Relaxed structures: In3Al2N2P3

In In3Al2N2P3 at 2.5 GPa, every In atom was replaced by As or Sb. Each began in the structure of In3Al2N2P3, and the atoms and the lattice relaxed at 2.5 GPa within its symmetry.

In3Al2N2P3 (R3m), at 2.5 GPa, relaxed in PBEsol (VASP):
{"group": "R3m", "cell": {"a": 3.704, "c": 46.706}, "sites": [["Al", "3a", 0, 0, 0.2056], ["Al", "3a", 0, 0, 0.3927], ["In", "3a", 0, 0, 0.0059], ["In", "3a", 0, 0, 0.5943], ["In", "3a", 0, 0, 0.7979], ["N", "3a", 0, 0, 0.3528], ["N", "3a", 0, 0, 0.5478], ["P", "3a", 0, 0, 0.1558], ["P", "3a", 0, 0, 0.7449], ["P", "3a", 0, 0, 0.9523]]}

As3Al2N2P3 (R3m), at 2.5 GPa, relaxed in PBEsol (VASP):
{"group": "R3m", "cell": {"a": 3.267, "c": 57.648}, "sites": [["Al", "3a", 0, 0, 0.611], ["Al", "3a", 0, 0, 0.7959], ["As", "3a", 0, 0, 0.1975], ["As", "3a", 0, 0, 0.4049], ["As", "3a", 0, 0, 0.9929], ["N", "3a", 0, 0, 0.4606], ["N", "3a", 0, 0, 0.6441], ["P", "3a", 0, 0, 0.0479], ["P", "3a", 0, 0, 0.2545], ["P", "3a", 0, 0, 0.8408]]}

Sb3Al2N2P3 (R3m), at 2.5 GPa, relaxed in PBEsol (VASP):
{"group": "R3m", "cell": {"a": 3.38, "c": 59.138}, "sites": [["Al", "3a", 0, 0, 0.6098], ["Al", "3a", 0, 0, 0.7963], ["N", "3a", 0, 0, 0.4605], ["N", "3a", 0, 0, 0.6419], ["P", "3a", 0, 0, 0.0468], ["P", "3a", 0, 0, 0.2556], ["P", "3a", 0, 0, 0.8391], ["Sb", "3a", 0, 0, 0.1987], ["Sb", "3a", 0, 0, 0.4076], ["Sb", "3a", 0, 0, 0.9937]]}
